Relaxed structures: Zr2Pt2GaBi

Biaxial strain was applied to Zr2Pt2GaBi in the (110) plane. Positive strain is tensile. The atoms and the rest of the lattice relaxed, so that the only stress is the imposed one.

Zr2Pt2GaBi (I-42d), relaxed in HSE06:
{"group": "I-42d", "cell": {"a": 6.338, "c": 12.635}, "sites": [["Bi", "4b", 0, 0, 0.5], ["Ga", "4a", 0, 0, 0], ["Pt", "8d", 0.2365, 0.75, 0.125], ["Zr", "8c", 0, 0, 0.2441]]}

Zr2Pt2GaBi (I-42d), relaxed in PBEsol:
{"group": "I-42d", "cell": {"a": 6.319, "c": 12.583}, "sites": [["Bi", "4b", 0, 0, 0.5], ["Ga", "4a", 0, 0, 0], ["Pt", "8d", 0.2344, 0.75, 0.125], ["Zr", "8c", 0, 0, 0.2448]]}

Zr2Pt2GaBi (I-42d), relaxed in r2SCAN+D3(BJ)-ATM:
{"group": "I-42d", "cell": {"a": 6.341, "c": 12.633}, "sites": [["Bi", "4b", 0, 0, 0.5], ["Ga", "4a", 0, 0, 0], ["Pt", "8d", 0.2344, 0.75, 0.125], ["Zr", "8c", 0, 0, 0.2444]]}

Zr2Pt2GaBi (I-42d), -1% biaxial strain in the (110) plane, relaxed in HSE06:
{"group": "Fdd2", "cell": {"a": 8.873, "b": 9.036, "c": 12.509}, "sites": [["Bi", "8a", 0, 0, 0.7513], ["Ga", "8a", 0, 0, 0.2502], ["Pt", "16b", 0.0063, 0.2429, 0.375], ["Zr", "8a", 0, 0, 0.005], ["Zr", "8a", 0, 0, 0.4935]]}

Zr2Pt2GaBi (I-42d), -1% biaxial strain in the (110) plane, relaxed in PBEsol:
{"group": "Fdd2", "cell": {"a": 8.847, "b": 9.015, "c": 12.457}, "sites": [["Bi", "8a", 0, 0, 0.7514], ["Ga", "8a", 0, 0, 0.2503], ["Pt", "16b", 0.0074, 0.2419, 0.375], ["Zr", "8a", 0, 0, 0.0042], ["Zr", "8a", 0, 0, 0.4942]]}

Zr2Pt2GaBi (I-42d), -1% biaxial strain in the (110) plane, relaxed in r2SCAN:
{"group": "Fdd2", "cell": {"a": 8.904, "b": 9.071, "c": 12.544}, "sites": [["Bi", "8a", 0, 0, 0.7486], ["Ga", "8a", 0, 0, 0.2498], ["Pt", "16b", 0.0074, 0.2582, 0.625], ["Zr", "8a", 0, 0, 0.0063], ["Zr", "8a", 0, 0, 0.4952]]}

Zr2Pt2GaBi (I-42d), -1% biaxial strain in the (110) plane, relaxed in r2SCAN+D3(BJ)-ATM:
{"group": "Fdd2", "cell": {"a": 8.878, "b": 9.045, "c": 12.506}, "sites": [["Bi", "8a", 0, 0, 0.7514], ["Ga", "8a", 0, 0, 0.2502], ["Pt", "16b", 0.0073, 0.2419, 0.375], ["Zr", "8a", 0, 0, 0.0046], ["Zr", "8a", 0, 0, 0.4938]]}

Zr2Pt2GaBi (I-42d), +1% biaxial strain in the (110) plane, relaxed in HSE06:
{"group": "Fdd2", "cell": {"a": 8.889, "b": 9.052, "c": 12.762}, "sites": [["Bi", "8a", 0, 0, 0.5014], ["Ga", "8a", 0, 0, 0.0002], ["Pt", "16b", 0.0065, 0.2428, 0.125], ["Zr", "8a", 0, 0, 0.2431], ["Zr", "8a", 0, 0, 0.7554]]}

Zr2Pt2GaBi (I-42d), +1% biaxial strain in the (110) plane, relaxed in PBEsol:
{"group": "Fdd2", "cell": {"a": 8.857, "b": 9.026, "c": 12.709}, "sites": [["Bi", "8a", 0, 0, 0.5015], ["Ga", "8a", 0, 0, 0.0003], ["Pt", "16b", 0.0075, 0.2417, 0.125], ["Zr", "8a", 0, 0, 0.2438], ["Zr", "8a", 0, 0, 0.7545]]}

Zr2Pt2GaBi (I-42d), +1% biaxial strain in the (110) plane, relaxed in r2SCAN:
{"group": "Fdd2", "cell": {"a": 8.916, "b": 9.084, "c": 12.797}, "sites": [["Bi", "8a", 0, 0, 0.5014], ["Ga", "8a", 0, 0, 0.0002], ["Pt", "16b", 0.0076, 0.2416, 0.125], ["Zr", "8a", 0, 0, 0.2432], ["Zr", "8a", 0, 0, 0.7552]]}

Zr2Pt2GaBi (I-42d), +1% biaxial strain in the (110) plane, relaxed in r2SCAN+D3(BJ)-ATM:
{"group": "Fdd2", "cell": {"a": 8.89, "b": 9.057, "c": 12.759}, "sites": [["Bi", "8a", 0, 0, 0.5014], ["Ga", "8a", 0, 0, 0.0002], ["Pt", "16b", 0.0075, 0.2417, 0.125], ["Zr", "8a", 0, 0, 0.2434], ["Zr", "8a", 0, 0, 0.755]]}

Zr2Pt2GaBi (I-42d), +2% biaxial strain in the (110) plane, relaxed in HSE06:
{"group": "Fdd2", "cell": {"a": 8.815, "b": 9.142, "c": 12.888}, "sites": [["Bi", "8a", 0, 0, 0.4972], ["Ga", "8a", 0, 0, 0.9997], ["Pt", "16b", 0.0063, 0.2577, 0.375], ["Zr", "8a", 0, 0, 0.2451], ["Zr", "8a", 0, 0, 0.7579]]}

Zr2Pt2GaBi (I-42d), +2% biaxial strain in the (110) plane, relaxed in PBEsol:
{"group": "Fdd2", "cell": {"a": 8.777, "b": 9.115, "c": 12.835}, "sites": [["Bi", "8a", 0, 0, 0.4971], ["Ga", "8a", 0, 0, 0.9995], ["Pt", "16b", 0.0072, 0.2588, 0.3751], ["Zr", "8a", 0, 0, 0.2461], ["Zr", "8a", 0, 0, 0.7573]]}

Zr2Pt2GaBi (I-42d), +2% biaxial strain in the (110) plane, relaxed in r2SCAN:
{"group": "Fdd2", "cell": {"a": 8.839, "b": 9.174, "c": 12.924}, "sites": [["Bi", "8a", 0, 0, 0.5029], ["Ga", "8a", 0, 0, 0.0003], ["Pt", "16b", 0.0073, 0.241, 0.125], ["Zr", "8a", 0, 0, 0.2422], ["Zr", "8a", 0, 0, 0.7547]]}

Zr2Pt2GaBi (I-42d), +2% biaxial strain in the (110) plane, relaxed in r2SCAN+D3(BJ)-ATM:
{"group": "Fdd2", "cell": {"a": 8.812, "b": 9.147, "c": 12.885}, "sites": [["Bi", "8a", 0, 0, 0.5029], ["Ga", "8a", 0, 0, 0.0004], ["Pt", "16b", 0.0072, 0.2411, 0.125], ["Zr", "8a", 0, 0, 0.2424], ["Zr", "8a", 0, 0, 0.7545]]}

Zr2Pt2GaBi (I-42d), +2% biaxial strain in the (110) plane, other dimensions held, relaxed in HSE06:
{"group": "Fdd2", "cell": {"a": 8.963, "b": 9.142, "c": 12.888}, "sites": [["Bi", "8a", 0, 0, 0.4986], ["Ga", "8a", 0, 0, 0.9999], ["Pt", "16b", 0.0067, 0.2576, 0.375], ["Zr", "8a", 0, 0, 0.244], ["Zr", "8a", 0, 0, 0.7575]]}

Zr2Pt2GaBi (I-42d), +2% biaxial strain in the (110) plane, other dimensions held, relaxed in PBEsol:
{"group": "Fdd2", "cell": {"a": 8.936, "b": 9.115, "c": 12.835}, "sites": [["Bi", "8a", 0, 0, 0.4985], ["Ga", "8a", 0, 0, 0.9998], ["Pt", "16b", 0.0077, 0.2586, 0.375], ["Zr", "8a", 0, 0, 0.2448], ["Zr", "8a", 0, 0, 0.7568]]}

Zr2Pt2GaBi (I-42d), +2% biaxial strain in the (110) plane, other dimensions held, relaxed in r2SCAN:
{"group": "Fdd2", "cell": {"a": 8.994, "b": 9.174, "c": 12.924}, "sites": [["Bi", "8a", 0, 0, 0.5015], ["Ga", "8a", 0, 0, 0.0001], ["Pt", "16b", 0.0079, 0.2412, 0.125], ["Zr", "8a", 0, 0, 0.2426], ["Zr", "8a", 0, 0, 0.7559]]}

Zr2Pt2GaBi (I-42d), +2% biaxial strain in the (110) plane, other dimensions held, relaxed in r2SCAN+D3(BJ)-ATM:
{"group": "Fdd2", "cell": {"a": 8.968, "b": 9.147, "c": 12.885}, "sites": [["Bi", "8a", 0, 0, 0.5015], ["Ga", "8a", 0, 0, 0.0001], ["Pt", "16b", 0.0078, 0.2413, 0.125], ["Zr", "8a", 0, 0, 0.2428], ["Zr", "8a", 0, 0, 0.7557]]}
